Relaxed structures: YCo2In

In YCo2In, every Y atom was replaced by Er or Lu. Each began in the structure of YCo2In, and the atoms and the lattice relaxed within its symmetry.

YCo2In (Pmma), spin-polarized, relaxed in r2SCAN (VASP):
{"group": "Pmma", "cell": {"a": 4.979, "b": 4.009, "c": 7.276}, "sites": [["Co", "2b", 0, 0.5, 0], ["Co", "2e", 0.25, 0, 0.0826], ["In", "2f", 0.25, 0.5, 0.3511], ["Y", "2e", 0.25, 0, 0.709]]}

LuCo2In (Pmma), spin-polarized, relaxed in PBEsol (VASP):
{"group": "Pmma", "cell": {"a": 4.892, "b": 3.912, "c": 6.946}, "sites": [["Co", "2b", 0, 0.5, 0], ["Co", "2e", 0.25, 0, 0.0957], ["In", "2f", 0.25, 0.5, 0.3562], ["Lu", "2e", 0.25, 0, 0.7249]]}
